Relaxed structures: CoNiCu

Biaxial strain was applied to CoNiCu in the (100) plane. Positive strain is tensile. The atoms and the rest of the lattice relaxed, so that the only stress is the imposed one.

CoNiCu (I4mm), -2% biaxial strain in the (100) plane, spin-polarized, relaxed in PBEsol (VASP):
{"group": "Imm2", "cell": {"a": 2.415, "b": 2.503, "c": 10.368}, "sites": [["Co", "2a", 0, 0, 0.0046], ["Cu", "2a", 0, 0, 0.333], ["Ni", "2a", 0, 0, 0.6624]]}

CoNiCu (I4mm), -1% biaxial strain in the (100) plane, spin-polarized, relaxed in PBEsol (VASP):
{"group": "Imm2", "cell": {"a": 2.44, "b": 2.482, "c": 10.474}, "sites": [["Co", "2a", 0, 0, 0.0048], ["Cu", "2a", 0, 0, 0.333], ["Ni", "2a", 0, 0, 0.6622]]}

CoNiCu (I4mm), +1% biaxial strain in the (100) plane, spin-polarized, relaxed in PBEsol (VASP):
{"group": "Imm2", "cell": {"a": 2.448, "b": 2.489, "c": 10.685}, "sites": [["Co", "2a", 0, 0, 0.9948], ["Cu", "2a", 0, 0, 0.667], ["Ni", "2a", 0, 0, 0.3382]]}

CoNiCu (I4mm), +2% biaxial strain in the (100) plane, spin-polarized, relaxed in PBEsol (VASP):
{"group": "Imm2", "cell": {"a": 2.433, "b": 2.514, "c": 10.791}, "sites": [["Co", "2a", 0, 0, 0.9946], ["Cu", "2a", 0, 0, 0.667], ["Ni", "2a", 0, 0, 0.3384]]}

CoNiCu (I4mm), +2% biaxial strain in the (100) plane, other dimensions held, spin-polarized, relaxed in PBEsol (VASP):
{"group": "Imm2", "cell": {"a": 2.464, "b": 2.514, "c": 10.791}, "sites": [["Co", "2a", 0, 0, 0.9944], ["Cu", "2a", 0, 0, 0.667], ["Ni", "2a", 0, 0, 0.3386]]}
